Monoclinic Au2CuPdIn3Sn from first principles

This crystal was modelled from Au2Cu2In3Sn (Pmm2; itself made from Au4In3Sn by substitution) by making a 2 + 2 superlattice of Cu and Pd (010) planes (on the ordered crystal's own axes).

We optimised the atoms and lattice with plane-wave PBE, keeping the symmetry. For comparison we relaxed it with the machine-learned potential PET-OMAD-S.

Computing times, on virtual CPUs of a shared Intel Xeon (Granite Rapids) server
Method | k-points | One run
PBE | 9×4×3 | 2.6 min on 4 CPUs
r2SCAN+SOC | 9×4×3 | 15 min on 8 CPUs
PET-OMAD-S | n/a | under 1 s on 1 CPU
One run is the wall time to compute the 16-atom cell from scratch, at fixed geometry with those k-points, plus any analysis of its bands, orbitals and charges, which differs between methods.

The density of states is a broadened average over interpolated bands, and can be 20% or more from the value at the Fermi level itself.

The crystal is monoclinic (Pm). Its primitive cell in POSCAR format:
Au2CuPdIn3Sn
1.0
-3.6606 0 0
0 -0.0128 -8.6431
0 -10.3943 -0.0155
Pd Cu In Sn Au
2 2 6 2 4
Direct
0 0.7614 0.5747
0 0.4884 0.4213
0 0.2413 0.5769
0 0.0096 0.4217
0 0.7518 0.8407
0 0.2504 0.8367
0 0.9996 0.1601
0 0.4987 0.1548
0.5 0.001 0.6378
0.5 0.5052 0.6354
0.5 0.7422 0.3701
0.5 0.2497 0.3662
0.5 0.7495 0.0935
0.5 0.2501 0.0905
0.5 0 0.9113
0.5 0.5012 0.9085

At 0 K, PET-OMAD-S finds it unstable, with imaginary vibration in a supercell of 64 atoms (down to 33i cm⁻¹).

Property | PBE | PET-OMAD-S
Formation energy (eV/atom) | −0.210 | −0.221
Volume per atom (Å³) | 20.55 | 19.16
Bulk modulus (GPa) | n/a | 86
Density of states within 0.4 eV of E_F (states/eV per atom) | 0.36 | n/a

It has no band gap in PBE.